Ba3Hf2SnO9 (P-3m1)

This crystal was modelled from BaTiO3 (R3m) by replacing 66.7% of the Ti by Hf in an ordered pattern, then replacing Ti by Sn.

How was it computed?
GPAW relaxed the cell in PBEsol, with GPAW's PBE PAW data sets, plane waves to 800 eV, Gaussian smearing of 0.02 eV. That geometry also served for r2SCAN (VASP). A copy was also relaxed with the machine-learned potential MACE-MPA-0.

Computing times, on virtual CPUs of a shared server
Method | k-points | One run
PBEsol (GPAW) | 5×5×4 | 5.4 min on 4 CPUs
r2SCAN (VASP) | 5×5×4 | not given
MACE-MPA-0 | n/a | under 1 s on 1 CPU
One run is the wall time to compute the 15-atom cell from scratch, at fixed geometry with those k-points, plus any analysis of its bands, orbitals and charges, which differs between methods.

Where are the atoms?
data_Ba3Hf2SnO9
_symmetry_space_group_name_H-M 'P-3m1'
_symmetry_Int_Tables_number 164
_cell_length_a 5.871
_cell_length_b 5.871
_cell_length_c 7.191
_cell_angle_alpha 90
_cell_angle_beta 90
_cell_angle_gamma 120
loop_
_atom_site_label
_atom_site_fract_x
_atom_site_fract_y
_atom_site_fract_z
O1 0.166 0.3321 0.334
O2 0 0.5 0
Hf1 0.3333 0.6667 0.1679
Sn1 0 0 0.5
Ba1 0.6667 0.3333 0.3342
Ba2 0 0 0

Hf has 6 O at 2.08 Å; Sn has 6 O at 2.07 Å.

What does the calculation predict?
Property | Method and value
Band gap (eV) | PBEsol gives 4.25, r2SCAN gives 4.89
Formation energy (eV/atom) | PBEsol gives −3.054, MACE-MPA-0 gives −3.141
Volume per atom (Å³) | PBEsol gives 14.31, MACE-MPA-0 gives 14.76
Bulk modulus (GPa) | MACE-MPA-0 gives 150
Harmonic-mean electron mass (m_e) | PBEsol gives 0.702

In PBEsol the gap is indirect; the valence edge is mainly O p; the conduction edge is mainly Hf d.

What is known of its stability?
At 0 K, MACE-MPA-0 finds no imaginary vibration in a supercell of 60 atoms.